Relaxed structures: TiTa3Nb2Ru6

In TiTa3Nb2Ru6, every Ti atom was replaced by Ni, Cu or Hf. Each began in the structure of TiTa3Nb2Ru6, and the atoms and the lattice relaxed within its symmetry.

TiTa3Nb2Ru6 (P4mm), relaxed in PBEsol (our DFT code):
{"group": "P4mm", "cell": {"a": 3.047, "c": 19.791}, "sites": [["Nb", "1b", 0.5, 0.5, 0.2498], ["Nb", "1b", 0.5, 0.5, 0.5899], ["Ru", "1a", 0, 0, 0.1561], ["Ru", "1a", 0, 0, 0.3425], ["Ru", "1a", 0, 0, 0.5004], ["Ru", "1a", 0, 0, 0.6765], ["Ru", "1a", 0, 0, 0.8289], ["Ru", "1a", 0, 0, 0.9956], ["Ta", "1b", 0.5, 0.5, 0.0792], ["Ta", "1b", 0.5, 0.5, 0.4204], ["Ta", "1b", 0.5, 0.5, 0.9105], ["Ti", "1b", 0.5, 0.5, 0.7502]]}

TiTa3Nb2Ru6 (P4mm), relaxed in BEEF-vdW (VASP):
{"group": "P4mm", "cell": {"a": 3.087, "c": 20.023}, "sites": [["Nb", "1b", 0.5, 0.5, 0.2497], ["Nb", "1b", 0.5, 0.5, 0.5899], ["Ru", "1a", 0, 0, 0.1558], ["Ru", "1a", 0, 0, 0.3425], ["Ru", "1a", 0, 0, 0.5003], ["Ru", "1a", 0, 0, 0.6766], ["Ru", "1a", 0, 0, 0.8293], ["Ru", "1a", 0, 0, 0.9955], ["Ta", "1b", 0.5, 0.5, 0.0792], ["Ta", "1b", 0.5, 0.5, 0.4204], ["Ta", "1b", 0.5, 0.5, 0.9106], ["Ti", "1b", 0.5, 0.5, 0.7502]]}

TiTa3Nb2Ru6 (P4mm), relaxed in HSE06 (our DFT code):
{"group": "P4mm", "cell": {"a": 3.054, "c": 19.904}, "sites": [["Nb", "1b", 0.5, 0.5, 0.2497], ["Nb", "1b", 0.5, 0.5, 0.5902], ["Ru", "1a", 0, 0, 0.1509], ["Ru", "1a", 0, 0, 0.3459], ["Ru", "1a", 0, 0, 0.5007], ["Ru", "1a", 0, 0, 0.6788], ["Ru", "1a", 0, 0, 0.8303], ["Ru", "1a", 0, 0, 0.9938], ["Ta", "1b", 0.5, 0.5, 0.0781], ["Ta", "1b", 0.5, 0.5, 0.421], ["Ta", "1b", 0.5, 0.5, 0.9102], ["Ti", "1b", 0.5, 0.5, 0.7505]]}

TiTa3Nb2Ru6 (P4mm), relaxed in HISS (our DFT code):
{"group": "P4mm", "cell": {"a": 3.067, "c": 19.604}, "sites": [["Nb", "1b", 0.5, 0.5, 0.2502], ["Nb", "1b", 0.5, 0.5, 0.591], ["Ru", "1a", 0, 0, 0.1489], ["Ru", "1a", 0, 0, 0.3498], ["Ru", "1a", 0, 0, 0.5056], ["Ru", "1a", 0, 0, 0.6754], ["Ru", "1a", 0, 0, 0.8283], ["Ru", "1a", 0, 0, 0.992], ["Ta", "1b", 0.5, 0.5, 0.0773], ["Ta", "1b", 0.5, 0.5, 0.4229], ["Ta", "1b", 0.5, 0.5, 0.9091], ["Ti", "1b", 0.5, 0.5, 0.7495]]}

TiTa3Nb2Ru6 (P4mm), relaxed in optB88-vdW (SIESTA):
{"group": "P4mm", "cell": {"a": 3.071, "c": 20.174}, "sites": [["Nb", "1b", 0.5, 0.5, 0.2495], ["Nb", "1b", 0.5, 0.5, 0.5899], ["Ru", "1a", 0, 0, 0.1557], ["Ru", "1a", 0, 0, 0.3421], ["Ru", "1a", 0, 0, 0.4992], ["Ru", "1a", 0, 0, 0.6779], ["Ru", "1a", 0, 0, 0.8294], ["Ru", "1a", 0, 0, 0.996], ["Ta", "1b", 0.5, 0.5, 0.079], ["Ta", "1b", 0.5, 0.5, 0.42], ["Ta", "1b", 0.5, 0.5, 0.9107], ["Ti", "1b", 0.5, 0.5, 0.7506]]}

NiTa3Nb2Ru6 (P4mm), unstable to distortion according to a learned potential, relaxed in PBEsol (our DFT code):
{"group": "P4mm", "cell": {"a": 3.127, "c": 18.346}, "sites": [["Nb", "1b", 0.5, 0.5, 0.2501], ["Nb", "1b", 0.5, 0.5, 0.6036], ["Ni", "1b", 0.5, 0.5, 0.7492], ["Ru", "1a", 0, 0, 0.1549], ["Ru", "1a", 0, 0, 0.345], ["Ru", "1a", 0, 0, 0.5118], ["Ru", "1a", 0, 0, 0.6785], ["Ru", "1a", 0, 0, 0.8216], ["Ru", "1a", 0, 0, 0.9878], ["Ta", "1b", 0.5, 0.5, 0.0745], ["Ta", "1b", 0.5, 0.5, 0.4261], ["Ta", "1b", 0.5, 0.5, 0.8968]]}

NiTa3Nb2Ru6 (P4mm), unstable to distortion according to a learned potential, relaxed in HSE06 (our DFT code):
{"group": "P4mm", "cell": {"a": 3.113, "c": 18.746}, "sites": [["Nb", "1b", 0.5, 0.5, 0.2503], ["Nb", "1b", 0.5, 0.5, 0.6064], ["Ni", "1b", 0.5, 0.5, 0.7491], ["Ru", "1a", 0, 0, 0.1469], ["Ru", "1a", 0, 0, 0.3531], ["Ru", "1a", 0, 0, 0.5157], ["Ru", "1a", 0, 0, 0.6791], ["Ru", "1a", 0, 0, 0.8205], ["Ru", "1a", 0, 0, 0.9842], ["Ta", "1b", 0.5, 0.5, 0.0711], ["Ta", "1b", 0.5, 0.5, 0.4295], ["Ta", "1b", 0.5, 0.5, 0.894]]}

NiTa3Nb2Ru6 (P4mm), unstable to distortion according to a learned potential, relaxed in HISS (our DFT code):
{"group": "P4mm", "cell": {"a": 3.105, "c": 18.727}, "sites": [["Nb", "1b", 0.5, 0.5, 0.2503], ["Nb", "1b", 0.5, 0.5, 0.6067], ["Ni", "1b", 0.5, 0.5, 0.7493], ["Ru", "1a", 0, 0, 0.146], ["Ru", "1a", 0, 0, 0.3539], ["Ru", "1a", 0, 0, 0.516], ["Ru", "1a", 0, 0, 0.679], ["Ru", "1a", 0, 0, 0.8206], ["Ru", "1a", 0, 0, 0.9838], ["Ta", "1b", 0.5, 0.5, 0.0707], ["Ta", "1b", 0.5, 0.5, 0.4299], ["Ta", "1b", 0.5, 0.5, 0.8937]]}

CuTa3Nb2Ru6 (P4mm), relaxed in PBEsol (our DFT code):
{"group": "P4mm", "cell": {"a": 3.119, "c": 18.571}, "sites": [["Cu", "1b", 0.5, 0.5, 0.7498], ["Nb", "1b", 0.5, 0.5, 0.25], ["Nb", "1b", 0.5, 0.5, 0.6015], ["Ru", "1a", 0, 0, 0.1539], ["Ru", "1a", 0, 0, 0.3459], ["Ru", "1a", 0, 0, 0.5108], ["Ru", "1a", 0, 0, 0.6745], ["Ru", "1a", 0, 0, 0.8254], ["Ru", "1a", 0, 0, 0.9889], ["Ta", "1b", 0.5, 0.5, 0.0751], ["Ta", "1b", 0.5, 0.5, 0.4254], ["Ta", "1b", 0.5, 0.5, 0.8988]]}

CuTa3Nb2Ru6 (P4mm), relaxed in HSE06 (our DFT code):
{"group": "P4mm", "cell": {"a": 3.109, "c": 18.963}, "sites": [["Cu", "1b", 0.5, 0.5, 0.7496], ["Nb", "1b", 0.5, 0.5, 0.2503], ["Nb", "1b", 0.5, 0.5, 0.6029], ["Ru", "1a", 0, 0, 0.1474], ["Ru", "1a", 0, 0, 0.3525], ["Ru", "1a", 0, 0, 0.5135], ["Ru", "1a", 0, 0, 0.6734], ["Ru", "1a", 0, 0, 0.826], ["Ru", "1a", 0, 0, 0.9864], ["Ta", "1b", 0.5, 0.5, 0.0729], ["Ta", "1b", 0.5, 0.5, 0.4276], ["Ta", "1b", 0.5, 0.5, 0.8974]]}

CuTa3Nb2Ru6 (P4mm), relaxed in HISS (our DFT code):
{"group": "P4mm", "cell": {"a": 3.101, "c": 18.941}, "sites": [["Cu", "1b", 0.5, 0.5, 0.7497], ["Nb", "1b", 0.5, 0.5, 0.2502], ["Nb", "1b", 0.5, 0.5, 0.6031], ["Ru", "1a", 0, 0, 0.1467], ["Ru", "1a", 0, 0, 0.3531], ["Ru", "1a", 0, 0, 0.5136], ["Ru", "1a", 0, 0, 0.6732], ["Ru", "1a", 0, 0, 0.8263], ["Ru", "1a", 0, 0, 0.9863], ["Ta", "1b", 0.5, 0.5, 0.0726], ["Ta", "1b", 0.5, 0.5, 0.4279], ["Ta", "1b", 0.5, 0.5, 0.8973]]}

HfTa3Nb2Ru6 (P4mm), relaxed in PBEsol (our DFT code):
{"group": "P4mm", "cell": {"a": 3.076, "c": 19.922}, "sites": [["Hf", "1b", 0.5, 0.5, 0.7501], ["Nb", "1b", 0.5, 0.5, 0.2499], ["Nb", "1b", 0.5, 0.5, 0.5842], ["Ru", "1a", 0, 0, 0.0009], ["Ru", "1a", 0, 0, 0.158], ["Ru", "1a", 0, 0, 0.3409], ["Ru", "1a", 0, 0, 0.4961], ["Ru", "1a", 0, 0, 0.6663], ["Ru", "1a", 0, 0, 0.837], ["Ta", "1b", 0.5, 0.5, 0.0827], ["Ta", "1b", 0.5, 0.5, 0.4174], ["Ta", "1b", 0.5, 0.5, 0.9165]]}

HfTa3Nb2Ru6 (P4mm), relaxed in BEEF-vdW (VASP):
{"group": "P4mm", "cell": {"a": 3.116, "c": 20.149}, "sites": [["Hf", "1b", 0.5, 0.5, 0.7502], ["Nb", "1b", 0.5, 0.5, 0.2499], ["Nb", "1b", 0.5, 0.5, 0.5844], ["Ru", "1a", 0, 0, 0.0005], ["Ru", "1a", 0, 0, 0.1576], ["Ru", "1a", 0, 0, 0.3411], ["Ru", "1a", 0, 0, 0.4963], ["Ru", "1a", 0, 0, 0.6671], ["Ru", "1a", 0, 0, 0.8366], ["Ta", "1b", 0.5, 0.5, 0.0824], ["Ta", "1b", 0.5, 0.5, 0.4175], ["Ta", "1b", 0.5, 0.5, 0.9163]]}

HfTa3Nb2Ru6 (P4mm), relaxed in HSE06 (our DFT code):
{"group": "P4mm", "cell": {"a": 3.082, "c": 20.071}, "sites": [["Hf", "1b", 0.5, 0.5, 0.7503], ["Nb", "1b", 0.5, 0.5, 0.25], ["Nb", "1b", 0.5, 0.5, 0.5856], ["Ru", "1a", 0, 0, 0.1525], ["Ru", "1a", 0, 0, 0.345], ["Ru", "1a", 0, 0, 0.4976], ["Ru", "1a", 0, 0, 0.6688], ["Ru", "1a", 0, 0, 0.8369], ["Ru", "1a", 0, 0, 0.9982], ["Ta", "1b", 0.5, 0.5, 0.0811], ["Ta", "1b", 0.5, 0.5, 0.4187], ["Ta", "1b", 0.5, 0.5, 0.9153]]}

HfTa3Nb2Ru6 (P4mm), relaxed in HISS (our DFT code):
{"group": "P4mm", "cell": {"a": 3.099, "c": 19.733}, "sites": [["Hf", "1b", 0.5, 0.5, 0.7494], ["Nb", "1b", 0.5, 0.5, 0.2504], ["Nb", "1b", 0.5, 0.5, 0.5857], ["Ru", "1a", 0, 0, 0.1501], ["Ru", "1a", 0, 0, 0.3488], ["Ru", "1a", 0, 0, 0.5023], ["Ru", "1a", 0, 0, 0.668], ["Ru", "1a", 0, 0, 0.8346], ["Ru", "1a", 0, 0, 0.9955], ["Ta", "1b", 0.5, 0.5, 0.0803], ["Ta", "1b", 0.5, 0.5, 0.4203], ["Ta", "1b", 0.5, 0.5, 0.9145]]}

HfTa3Nb2Ru6 (P4mm), relaxed in optB88-vdW (SIESTA):
{"group": "P4mm", "cell": {"a": 3.105, "c": 20.227}, "sites": [["Hf", "1b", 0.5, 0.5, 0.7505], ["Nb", "1b", 0.5, 0.5, 0.2497], ["Nb", "1b", 0.5, 0.5, 0.5843], ["Ru", "1a", 0, 0, 0.0009], ["Ru", "1a", 0, 0, 0.1573], ["Ru", "1a", 0, 0, 0.341], ["Ru", "1a", 0, 0, 0.4955], ["Ru", "1a", 0, 0, 0.6675], ["Ru", "1a", 0, 0, 0.8371], ["Ta", "1b", 0.5, 0.5, 0.0824], ["Ta", "1b", 0.5, 0.5, 0.4172], ["Ta", "1b", 0.5, 0.5, 0.9165]]}
